Relaxed structures: AgGaSe2

In AgGaSe2, one Ga atom in 10 was replaced by Al, Zn or Cd. All runs used one cell of 40 atoms, in which the atoms and the lattice relaxed.

Al substituting for Ga in AgGaSe2 (I-42d), 1 in 10, relaxed in r2SCAN:
{"group": "I-4", "cell": {"a": 13.45, "c": 10.988}, "sites": [["Ag", "2a", 0, 0, 0], ["Ag", "2d", 0, 0.5, 0.75], ["Ag", "8g", 0.0994, 0.8004, 0.2515], ["Ag", "8g", 0.0997, 0.3005, 0.5001], ["Al", "2b", 0, 0, 0.5], ["Ga", "2c", 0, 0.5, 0.25], ["Ga", "8g", 0.0998, 0.2997, 0.0001], ["Ga", "8g", 0.1001, 0.7999, 0.7499], ["Se", "8g", 0.037, 0.6439, 0.1255], ["Se", "8g", 0.0436, 0.1628, 0.8746], ["Se", "8g", 0.0572, 0.1358, 0.3767], ["Se", "8g", 0.0632, 0.6563, 0.6249], ["Se", "8g", 0.2371, 0.2434, 0.1248]]}

Al substituting for Ga in AgGaSe2 (I-42d), 1 in 10, relaxed in PBEsol:
{"group": "I-4", "cell": {"a": 13.228, "c": 11.09}, "sites": [["Ag", "2a", 0, 0, 0], ["Ag", "2d", 0, 0.5, 0.75], ["Ag", "8g", 0.0995, 0.8005, 0.2515], ["Ag", "8g", 0.0997, 0.3006, 0.5002], ["Al", "2b", 0, 0, 0.5], ["Ga", "2c", 0, 0.5, 0.25], ["Ga", "8g", 0.0997, 0.2997, 0.0001], ["Ga", "8g", 0.1001, 0.7998, 0.75], ["Se", "8g", 0.0399, 0.6453, 0.1255], ["Se", "8g", 0.045, 0.1599, 0.8746], ["Se", "8g", 0.0558, 0.1387, 0.3766], ["Se", "8g", 0.0605, 0.6548, 0.6249], ["Se", "8g", 0.2399, 0.2448, 0.1248]]}

Al substituting for Ga in AgGaSe2 (I-42d), 1 in 10, relaxed in r2SCAN+D3(BJ)-ATM:
{"group": "I-4", "cell": {"a": 13.399, "c": 10.928}, "sites": [["Ag", "2b", 0, 0, 0.5], ["Ag", "2d", 0, 0.5, 0.75], ["Ag", "8g", 0.0993, 0.1995, 0.2484], ["Ag", "8g", 0.0996, 0.6994, 0], ["Al", "2a", 0, 0, 0], ["Ga", "2c", 0, 0.5, 0.25], ["Ga", "8g", 0.0998, 0.7003, 0.4999], ["Ga", "8g", 0.1001, 0.2002, 0.75], ["Se", "8g", 0.0372, 0.356, 0.3745], ["Se", "8g", 0.0437, 0.8374, 0.6254], ["Se", "8g", 0.0571, 0.864, 0.1233], ["Se", "8g", 0.063, 0.3439, 0.8751], ["Se", "8g", 0.2374, 0.7565, 0.3752]]}

Zn substituting for Ga in AgGaSe2 (I-42d), 1 in 10, relaxed in r2SCAN:
{"group": "I-4", "cell": {"a": 13.417, "c": 11.02}, "sites": [["Ag", "2a", 0, 0, 0], ["Ag", "2d", 0, 0.5, 0.75], ["Ag", "8g", 0.0984, 0.2976, 0.496], ["Ag", "8g", 0.0985, 0.7996, 0.2493], ["Ga", "2c", 0, 0.5, 0.25], ["Ga", "8g", 0.1012, 0.3005, 0.9991], ["Ga", "8g", 0.102, 0.8014, 0.7505], ["Se", "8g", 0.037, 0.643, 0.1236], ["Se", "8g", 0.0434, 0.1633, 0.8751], ["Se", "8g", 0.0565, 0.1377, 0.3723], ["Se", "8g", 0.0621, 0.657, 0.6259], ["Se", "8g", 0.2396, 0.2448, 0.1233], ["Zn", "2b", 0, 0, 0.5]]}

Zn substituting for Ga in AgGaSe2 (I-42d), 1 in 10, relaxed in PBEsol:
{"group": "I-4", "cell": {"a": 13.185, "c": 11.137}, "sites": [["Ag", "2a", 0, 0, 0], ["Ag", "2d", 0, 0.5, 0.75], ["Ag", "8g", 0.0985, 0.2981, 0.4968], ["Ag", "8g", 0.0986, 0.7994, 0.2491], ["Ga", "2c", 0, 0.5, 0.25], ["Ga", "8g", 0.1012, 0.3005, 0.9992], ["Ga", "8g", 0.1022, 0.8019, 0.7502], ["Se", "8g", 0.0398, 0.6444, 0.1236], ["Se", "8g", 0.0449, 0.1603, 0.875], ["Se", "8g", 0.0547, 0.1397, 0.3733], ["Se", "8g", 0.0593, 0.6557, 0.626], ["Se", "8g", 0.2423, 0.2462, 0.1236], ["Zn", "2b", 0, 0, 0.5]]}

Zn substituting for Ga in AgGaSe2 (I-42d), 1 in 10, relaxed in r2SCAN+D3(BJ)-ATM:
{"group": "I-4", "cell": {"a": 13.367, "c": 10.961}, "sites": [["Ag", "2a", 0, 0, 0], ["Ag", "2d", 0, 0.5, 0.75], ["Ag", "8g", 0.0983, 0.2977, 0.4961], ["Ag", "8g", 0.0986, 0.7994, 0.2491], ["Ga", "2c", 0, 0.5, 0.25], ["Ga", "8g", 0.1013, 0.3005, 0.9991], ["Ga", "8g", 0.102, 0.8014, 0.7505], ["Se", "8g", 0.0371, 0.6431, 0.1235], ["Se", "8g", 0.0436, 0.163, 0.8751], ["Se", "8g", 0.0563, 0.1377, 0.3723], ["Se", "8g", 0.0619, 0.6569, 0.6259], ["Se", "8g", 0.2399, 0.2449, 0.1233], ["Zn", "2b", 0, 0, 0.5]]}

Cd substituting for Ga in AgGaSe2 (I-42d), 1 in 10, relaxed in r2SCAN:
{"group": "I-4", "cell": {"a": 13.443, "c": 11.117}, "sites": [["Ag", "2a", 0, 0, 0], ["Ag", "2d", 0, 0.5, 0.75], ["Ag", "8g", 0.0963, 0.3005, 0.4945], ["Ag", "8g", 0.1023, 0.7984, 0.2432], ["Cd", "2b", 0, 0, 0.5], ["Ga", "2c", 0, 0.5, 0.25], ["Ga", "8g", 0.1029, 0.3012, 0.9984], ["Ga", "8g", 0.1044, 0.799, 0.7552], ["Se", "8g", 0.0346, 0.6422, 0.1227], ["Se", "8g", 0.0422, 0.1643, 0.877], ["Se", "8g", 0.0583, 0.1463, 0.3608], ["Se", "8g", 0.0623, 0.6576, 0.6275], ["Se", "8g", 0.2431, 0.2464, 0.1195]]}

Cd substituting for Ga in AgGaSe2 (I-42d), 1 in 10, relaxed in PBEsol:
{"group": "I-4", "cell": {"a": 13.216, "c": 11.216}, "sites": [["Ag", "2a", 0, 0, 0], ["Ag", "2d", 0, 0.5, 0.75], ["Ag", "8g", 0.0969, 0.3005, 0.4955], ["Ag", "8g", 0.1023, 0.7982, 0.2433], ["Cd", "2b", 0, 0, 0.5], ["Ga", "2c", 0, 0.5, 0.25], ["Ga", "8g", 0.103, 0.3012, 0.9985], ["Ga", "8g", 0.1041, 0.7995, 0.7545], ["Se", "8g", 0.0375, 0.6436, 0.1226], ["Se", "8g", 0.0439, 0.1613, 0.8768], ["Se", "8g", 0.0565, 0.1481, 0.3623], ["Se", "8g", 0.0593, 0.6563, 0.6273], ["Se", "8g", 0.2454, 0.2477, 0.1206]]}

Cd substituting for Ga in AgGaSe2 (I-42d), 1 in 10, relaxed in r2SCAN+D3(BJ)-ATM:
{"group": "I-4", "cell": {"a": 13.391, "c": 11.058}, "sites": [["Ag", "2a", 0, 0, 0], ["Ag", "2d", 0, 0.5, 0.75], ["Ag", "8g", 0.096, 0.3006, 0.4944], ["Ag", "8g", 0.1026, 0.7983, 0.2429], ["Cd", "2b", 0, 0, 0.5], ["Ga", "2c", 0, 0.5, 0.25], ["Ga", "8g", 0.1031, 0.3012, 0.9984], ["Ga", "8g", 0.1044, 0.7991, 0.7552], ["Se", "8g", 0.0347, 0.6424, 0.1227], ["Se", "8g", 0.0423, 0.1641, 0.877], ["Se", "8g", 0.058, 0.1464, 0.3606], ["Se", "8g", 0.0621, 0.6575, 0.6276], ["Se", "8g", 0.2434, 0.2464, 0.1194]]}
